Relaxed structures: Al5PAs3Sb

In Al5PAs3Sb, every Al atom was replaced by Ga or In. Each began in the structure of Al5PAs3Sb, and the atoms and the lattice relaxed within its symmetry.

Al5PAs3Sb (Imm2), relaxed in SCAN+rVV10 (VASP):
{"group": "Imm2", "cell": {"a": 4.047, "b": 4.048, "c": 28.573}, "sites": [["Al", "2b", 0, 0.5, 0.0053], ["Al", "2b", 0, 0.5, 0.2015], ["Al", "2b", 0, 0.5, 0.3905], ["Al", "2b", 0, 0.5, 0.6035], ["Al", "2b", 0, 0.5, 0.7993], ["As", "2a", 0, 0, 0.1525], ["As", "2a", 0, 0, 0.5544], ["As", "2a", 0, 0, 0.7504], ["P", "2a", 0, 0, 0.3447], ["Sb", "2a", 0, 0, 0.9479]]}

Ga5PAs3Sb (Imm2), relaxed in SCAN+rVV10 (VASP):
{"group": "Imm2", "cell": {"a": 4.032, "b": 4.035, "c": 28.456}, "sites": [["As", "2a", 0, 0, 0.1523], ["As", "2a", 0, 0, 0.5538], ["As", "2a", 0, 0, 0.7505], ["Ga", "2b", 0, 0.5, 0.0045], ["Ga", "2b", 0, 0.5, 0.2014], ["Ga", "2b", 0, 0.5, 0.3913], ["Ga", "2b", 0, 0.5, 0.603], ["Ga", "2b", 0, 0.5, 0.7996], ["P", "2a", 0, 0, 0.3455], ["Sb", "2a", 0, 0, 0.948]]}

In5PAs3Sb (Imm2), relaxed in SCAN+rVV10 (VASP):
{"group": "Imm2", "cell": {"a": 4.335, "b": 4.344, "c": 30.493}, "sites": [["As", "2a", 0, 0, 0.3478], ["As", "2a", 0, 0, 0.7493], ["As", "2a", 0, 0, 0.9467], ["In", "2b", 0, 0.5, 0.2001], ["In", "2b", 0, 0.5, 0.397], ["In", "2b", 0, 0.5, 0.608], ["In", "2b", 0, 0.5, 0.7983], ["In", "2b", 0, 0.5, 0.9962], ["P", "2a", 0, 0, 0.1544], ["Sb", "2a", 0, 0, 0.5522]]}

Ga5PAs3Sb (Imm2), held on the lattice of Al5PAs3Sb, relaxed in SCAN+rVV10 (VASP):
{"group": "Imm2", "cell": {"a": 4.047, "b": 4.048, "c": 28.573}, "sites": [["As", "2b", 0, 0.5, 0.1523], ["As", "2b", 0, 0.5, 0.5538], ["As", "2b", 0, 0.5, 0.7505], ["Ga", "2a", 0, 0, 0.0046], ["Ga", "2a", 0, 0, 0.2014], ["Ga", "2a", 0, 0, 0.3913], ["Ga", "2a", 0, 0, 0.6031], ["Ga", "2a", 0, 0, 0.7995], ["P", "2b", 0, 0.5, 0.3454], ["Sb", "2b", 0, 0.5, 0.948]]}
